Relaxed structures: Ti3VC3

One point defect at a time was put into Ti3VC3: C vacancy (site 1 of 2); Ti vacancy (site 2 of 2); Ti interstitial. The perfect cell has 28 atoms. Its lattice was held, and the atoms relaxed.

Ti3VC3 (Cmcm), relaxed in r2SCAN+D3(BJ):
{"group": "Cmcm", "cell": {"a": 8.241, "b": 8.606, "c": 4.333}, "sites": [["C", "4c", 0, 0.1276, 0.25], ["C", "8g", 0.2391, 0.3759, 0.25], ["Ti", "4c", 0, 0.1138, 0.75], ["Ti", "8g", 0.2467, 0.376, 0.75], ["V", "4c", 0, 0.3544, 0.25]]}

A neutral C vacancy (site 1 of 2) in Ti3VC3 (Cmcm), 28-atom cell, relaxed in r2SCAN:
{"group": "Imm2", "cell": {"a": 8.276, "b": 8.708, "c": 8.651}, "sites": [["C", "2a", 0, 0, 0.1273], ["C", "4c", 0.2365, 0.5, 0.3732], ["C", "4c", 0.2392, 0, 0.3766], ["C", "4d", 0, 0.2506, 0.8733], ["C", "8e", 0.2415, 0.2502, 0.6243], ["Ti", "2a", 0, 0, 0.885], ["Ti", "2b", 0, 0.5, 0.8771], ["Ti", "4c", 0.2305, 0, 0.6228], ["Ti", "4c", 0.249, 0.5, 0.6253], ["Ti", "4d", 0, 0.2469, 0.1142], ["Ti", "8e", 0.2475, 0.2505, 0.3758], ["V", "2a", 0, 0, 0.3551], ["V", "2b", 0, 0.5, 0.3686], ["V", "4d", 0, 0.2528, 0.6438]]}

A neutral C vacancy (site 1 of 2) in Ti3VC3 (Cmcm), 28-atom cell, relaxed in PBEsol:
{"group": "Imm2", "cell": {"a": 8.262, "b": 8.605, "c": 8.563}, "sites": [["C", "2a", 0, 0, 0.1277], ["C", "4c", 0.2371, 0.5, 0.3733], ["C", "4c", 0.2402, 0, 0.3765], ["C", "4d", 0, 0.2506, 0.8727], ["C", "8e", 0.2423, 0.2502, 0.6243], ["Ti", "2a", 0, 0, 0.8843], ["Ti", "2b", 0, 0.5, 0.8762], ["Ti", "4c", 0.2325, 0, 0.6233], ["Ti", "4c", 0.2498, 0, 0.1254], ["Ti", "4d", 0, 0.247, 0.1152], ["Ti", "8e", 0.249, 0.2503, 0.3754], ["V", "2a", 0, 0, 0.3584], ["V", "2b", 0, 0.5, 0.3724], ["V", "4d", 0, 0.2523, 0.6406]]}

A neutral C vacancy (site 1 of 2) in Ti3VC3 (Cmcm), 28-atom cell, relaxed in r2SCAN+D3(BJ):
{"group": "Imm2", "cell": {"a": 8.241, "b": 8.666, "c": 8.606}, "sites": [["C", "2a", 0, 0, 0.1276], ["C", "4c", 0.2367, 0.5, 0.3732], ["C", "4c", 0.2394, 0, 0.3766], ["C", "4d", 0, 0.2507, 0.8732], ["C", "8e", 0.2418, 0.2502, 0.6243], ["Ti", "2a", 0, 0, 0.8848], ["Ti", "2b", 0, 0.5, 0.8772], ["Ti", "4c", 0.2301, 0, 0.6229], ["Ti", "4c", 0.2487, 0.5, 0.6253], ["Ti", "4d", 0, 0.2476, 0.1147], ["Ti", "8e", 0.2471, 0.2505, 0.3758], ["V", "2a", 0, 0, 0.3562], ["V", "2b", 0, 0.5, 0.3687], ["V", "4d", 0, 0.2529, 0.6427]]}

A neutral Ti vacancy (site 2 of 2) in Ti3VC3 (Cmcm), 28-atom cell, relaxed in r2SCAN:
27
Lattice="4.1379 4.3254 4.3539 -4.1379 4.3254 4.3539 -4.1379 -4.3254 4.3539" pbc="T T T"
Ti -0.019 0.955 3.265
C -2.202 1.124 3.265
Ti -2.049 3.242 3.265
C -4.138 -3.22 5.437
V -4.095 -1.253 5.386
Ti -2.095 1.068 5.444
C 0 1.106 5.448
C -1.977 3.244 5.445
C 1.95 3.251 5.385
Ti -2.043 5.398 5.437
Ti 2.043 5.393 5.441
C -2.188 -1.074 5.499
V 0.043 3.072 5.498
Ti -4.167 3.342 5.472
Ti -2.087 -1.071 7.619
C -6.084 0.993 7.619
Ti 0.03 0.987 7.619
C -2.165 1.084 7.619
V -4.177 1.327 7.619
C -4.108 3.232 7.619
Ti -2.041 3.25 7.619
C -1.983 5.387 7.619
V 0.032 5.578 7.619
C 0 7.554 7.619
C -1.977 3.244 9.794
Ti -4.167 3.342 9.767
Ti -2.043 5.398 9.801

A neutral Ti vacancy (site 2 of 2) in Ti3VC3 (Cmcm), 28-atom cell, relaxed in PBEsol:
27
Lattice="4.1312 4.2817 4.3024 -4.1312 4.2817 4.3024 -4.1312 -4.2817 4.3024" pbc="T T T"
Ti -0.017 0.955 3.227
C -2.196 1.089 3.227
Ti -2.05 3.205 3.227
V -4.089 -1.213 5.334
C 1.955 3.22 5.343
C -4.131 -3.183 5.374
C -2.177 -1.061 5.413
Ti -2.077 1.061 5.378
C 0 1.099 5.382
V 0.042 3.069 5.422
C -1.98 3.213 5.38
Ti -4.155 3.298 5.404
Ti 2.054 5.343 5.378
Ti -2.075 -1.062 7.529
C -6.082 1.001 7.529
Ti 0.028 0.986 7.529
C -2.145 1.072 7.529
V -4.161 1.273 7.529
C -4.121 3.186 7.529
Ti -2.048 3.214 7.529
C -1.989 5.335 7.529
V 0.025 5.504 7.529
C 0.001 7.474 7.529
Ti -6.184 1.068 9.673
C -1.98 3.213 9.678
Ti -4.155 3.298 9.655
Ti -2.053 5.35 9.687

A neutral Ti vacancy (site 2 of 2) in Ti3VC3 (Cmcm), 28-atom cell, relaxed in r2SCAN+D3(BJ):
27
Lattice="4.1204 4.303 4.3329 -4.1204 4.303 4.3329 -4.1204 -4.303 4.3329" pbc="T T T"
Ti -0.019 0.954 3.25
C -2.192 1.109 3.25
Ti -2.038 3.224 3.25
C -4.121 -3.201 5.41
V -4.078 -1.234 5.352
Ti -2.088 1.062 5.417
C 0 1.102 5.422
C -1.97 3.228 5.418
C 1.947 3.234 5.366
Ti -4.149 3.321 5.444
Ti -2.033 5.372 5.409
Ti 2.032 5.365 5.415
C -2.174 -1.069 5.467
V 0.043 3.069 5.48
Ti -2.081 -1.066 7.583
C -6.062 0.994 7.583
Ti 0.03 0.987 7.583
C -2.152 1.079 7.583
V -4.157 1.307 7.583
C -4.097 3.213 7.583
Ti -2.033 3.233 7.583
C -1.979 5.361 7.583
V 0.03 5.536 7.583
C 0 7.513 7.583
C -1.97 3.228 9.748
Ti -4.149 3.321 9.721
Ti -2.033 5.372 9.756

A neutral Ti interstitial in Ti3VC3 (Cmcm), 28-atom cell, relaxed in r2SCAN:
{"group": "C2/m", "cell": {"a": 12.274, "b": 8.276, "c": 8.651, "beta": 134.81}, "sites": [["C", "4i", 0.1268, 0, 0.2589], ["C", "4i", 0.1298, 0.5, 0.7481], ["C", "8j", 0.1224, 0.2415, 0.4981], ["C", "8j", 0.1224, 0.2697, 0.0022], ["Ti", "2b", 0, 0.5, 0], ["Ti", "4i", 0.1221, 0.5, 0.5004], ["Ti", "4i", 0.1225, 0, 0.0117], ["Ti", "8j", 0.1219, 0.2541, 0.7468], ["Ti", "8j", 0.1311, 0.2444, 0.2582], ["V", "4i", 0.1258, 0, 0.4879], ["V", "4i", 0.1955, 0.5, 0.0334]]}

A neutral Ti interstitial in Ti3VC3 (Cmcm), 28-atom cell, relaxed in PBEsol:
{"group": "C2/m", "cell": {"a": 12.14, "b": 8.262, "c": 8.563, "beta": 134.86}, "sites": [["C", "4i", 0.1269, 0, 0.2597], ["C", "4i", 0.13, 0.5, 0.7484], ["C", "8j", 0.1224, 0.2418, 0.4982], ["C", "8j", 0.1227, 0.2691, 0.0022], ["Ti", "2b", 0, 0.5, 0], ["Ti", "4i", 0.1215, 0.5, 0.4986], ["Ti", "4i", 0.122, 0, 0.0113], ["Ti", "8j", 0.1224, 0.255, 0.7475], ["Ti", "8j", 0.1308, 0.2442, 0.2581], ["V", "4i", 0.1245, 0, 0.4883], ["V", "4i", 0.1968, 0.5, 0.0364]]}

A neutral Ti interstitial in Ti3VC3 (Cmcm), 28-atom cell, relaxed in r2SCAN+D3(BJ):
{"group": "C2/m", "cell": {"a": 12.213, "b": 8.241, "c": 8.606, "beta": 134.8}, "sites": [["C", "4i", 0.1269, 0, 0.2591], ["C", "4i", 0.1299, 0.5, 0.7484], ["C", "8j", 0.1224, 0.2417, 0.4981], ["C", "8j", 0.1224, 0.2695, 0.0021], ["Ti", "2b", 0, 0.5, 0], ["Ti", "4i", 0.1221, 0.5, 0.4998], ["Ti", "4i", 0.1224, 0, 0.0112], ["Ti", "8j", 0.122, 0.2541, 0.7471], ["Ti", "8j", 0.1311, 0.2447, 0.2582], ["V", "4i", 0.1256, 0, 0.4888], ["V", "4i", 0.1968, 0.5, 0.0358]]}
